Relaxed structures: HfZrTi4N6

One point defect at a time was put into HfZrTi4N6: N vacancy (next to 1 Hf, 3 Ti and 2 Zr); Ti vacancy (site 1 of 2); Hf-on-Ti antisite (site 1 of 2). The perfect cell has 24 atoms. Its lattice was held, and the atoms relaxed.

A neutral N vacancy (next to 1 Hf, 3 Ti and 2 Zr) in HfZrTi4N6 (C2/m), 24-atom cell, relaxed in r2SCAN:
23
Lattice="0 6.1608 0 -5.3416 -3.0804 -0.0001 2.6692 -1.5402 7.5059" pbc="T T T"
Hf -2.668 -1.541 0.023
N -1.802 0.006 1.341
N -1.802 3.075 1.34
N -4.431 -1.54 1.358
Ti -0.891 1.542 2.541
Ti -3.53 -3.024 2.604
Ti -0.966 -1.539 2.596
Ti -3.526 -0.057 2.596
N 0.005 -0.012 3.738
N -2.686 1.544 3.743
N 0.001 3.093 3.735
N -2.672 -1.54 3.752
Ti -1.773 0.02 4.923
Ti 0.864 1.552 4.934
Ti -1.765 3.063 4.944
Ti 0.882 4.607 4.947
N 1.747 3.082 6.142
N -0.861 -1.553 6.16
N 1.756 -0.006 6.151
N -0.864 1.552 6.16
Zr -2.672 -1.547 7.494
Zr 2.668 -1.537 7.505
Hf 0.02 -0.001 7.486

A neutral N vacancy (next to 1 Hf, 3 Ti and 2 Zr) in HfZrTi4N6 (C2/m), 24-atom cell, relaxed in PBEsol:
23
Lattice="0 6.1154 0 -5.3012 -3.0577 0 2.6489 -1.5288 7.4626" pbc="T T T"
Hf -2.648 -1.53 0.022
N -1.784 0.004 1.341
N -1.785 3.054 1.341
N -4.401 -1.529 1.357
Ti -0.883 1.531 2.523
Ti -3.5 -2.997 2.591
Ti -0.963 -1.527 2.585
Ti -3.498 -0.059 2.584
N -2.652 -1.528 3.732
N 0.005 -0.012 3.715
N -2.665 1.532 3.72
N 0.001 3.071 3.713
Ti -1.761 0.018 4.897
Ti 0.861 1.539 4.908
Ti -1.754 3.043 4.918
Ti 0.876 4.574 4.92
N -0.861 -1.536 6.118
N 1.745 -0.006 6.112
N -0.863 1.535 6.117
N 1.742 3.059 6.104
Zr -2.657 -1.543 7.444
Hf 0.024 -0.001 7.441
Zr 2.643 -1.518 7.455

A neutral Ti vacancy (site 1 of 2) in HfZrTi4N6 (C2/m), 24-atom cell, relaxed in r2SCAN:
23
Lattice="0 6.1608 0 -5.3416 -3.0804 -0.0001 2.6692 -1.5402 7.5059" pbc="T T T"
Hf -2.668 1.545 0.063
N -4.432 -1.546 1.33
N -1.784 -0.021 1.326
N -4.456 1.544 1.342
N -1.785 3.1 1.339
Ti -3.573 -0.017 2.479
Ti -3.505 -3.076 2.643
Ti -0.916 -1.584 2.621
Ti -0.914 1.586 2.65
N -2.703 -1.478 3.72
N -2.703 1.48 3.719
N 0.068 3.081 3.71
N -0.005 0.001 3.755
Ti -1.803 0.005 4.918
Ti 0.892 1.542 4.929
Ti 0.9 4.618 4.928
N 1.761 3.085 6.142
N -0.834 -1.474 6.239
N 1.684 -0.004 6.218
N -0.837 1.473 6.238
Zr -2.661 -1.559 7.434
Hf -0.024 3.082 7.425
Zr -2.661 1.559 7.469

A neutral Ti vacancy (site 1 of 2) in HfZrTi4N6 (C2/m), 24-atom cell, relaxed in PBEsol:
23
Lattice="0 6.1154 0 -5.3012 -3.0577 0 2.6489 -1.5288 7.4626" pbc="T T T"
Hf -2.648 1.533 0.064
N -4.403 -1.536 1.334
N -1.767 -0.02 1.33
N -4.425 1.534 1.345
N -1.771 3.077 1.341
Ti -3.544 -0.015 2.471
Ti -3.485 -3.054 2.618
Ti -0.905 -1.567 2.597
Ti -0.903 1.569 2.622
N -2.679 -1.473 3.703
N -0.005 0.001 3.733
N -2.679 1.475 3.702
N 0.06 3.058 3.695
Ti -1.782 0.004 4.899
Ti 0.883 1.528 4.907
Ti 0.888 4.586 4.905
N 1.75 3.062 6.097
N -0.834 -1.467 6.182
N 1.679 -0.003 6.163
N -0.836 1.467 6.18
Zr -2.642 -1.545 7.397
Zr -2.642 1.546 7.425
Hf -0.023 3.059 7.389

A neutral Hf-on-Ti antisite (site 1 of 2) in HfZrTi4N6 (C2/m), 24-atom cell, relaxed in r2SCAN:
24
Lattice="0 6.1608 0 -5.3416 -3.0804 -0.0001 2.6692 -1.5402 7.5059" pbc="T T T"
Hf -2.661 -1.539 0.028
Hf -2.671 1.539 0.01
Zr -0.003 3.089 0.027
Zr -0.005 6.151 0.014
N -1.802 0 1.338
N -1.802 3.081 1.347
N -4.43 -1.542 1.354
N -4.429 1.541 1.357
Ti -3.598 -3.084 2.539
Ti -0.871 -1.507 2.538
Ti -0.874 1.506 2.534
Ti -3.56 0.003 2.575
N -2.683 -1.516 3.729
N -2.683 1.516 3.731
N 0.024 3.08 3.724
N -0.004 0.001 3.752
Ti -1.778 0.001 4.942
Ti 0.887 1.535 4.937
Hf -1.782 3.08 4.936
Ti 0.887 4.627 4.937
N -0.861 -1.524 6.192
N 1.738 0.004 6.174
N -0.857 1.525 6.193
N 1.755 3.076 6.151

A neutral Hf-on-Ti antisite (site 1 of 2) in HfZrTi4N6 (C2/m), 24-atom cell, relaxed in PBEsol:
24
Lattice="0 6.1154 0 -5.3012 -3.0577 0 2.6489 -1.5288 7.4626" pbc="T T T"
Hf -2.642 -1.528 0.024
Zr -0.004 -0.008 0.013
Hf -2.651 1.528 0.015
Zr -0.003 3.065 0.023
N -1.783 -0.001 1.341
N -4.401 -1.531 1.353
N -4.402 1.53 1.356
N -1.784 3.06 1.351
Ti -3.566 -3.06 2.527
Ti -0.867 -1.501 2.524
Ti -0.869 1.5 2.522
Ti -3.534 0.002 2.552
N -2.666 -1.5 3.704
N -0.004 0.001 3.73
N -2.665 1.5 3.705
N 0.03 3.057 3.7
Ti -1.766 0.001 4.916
Ti 0.88 1.524 4.91
Hf -1.768 3.058 4.91
Ti 0.881 4.591 4.91
N -0.854 -1.507 6.149
N 1.721 0.003 6.134
N -0.851 1.508 6.15
N 1.745 3.055 6.109
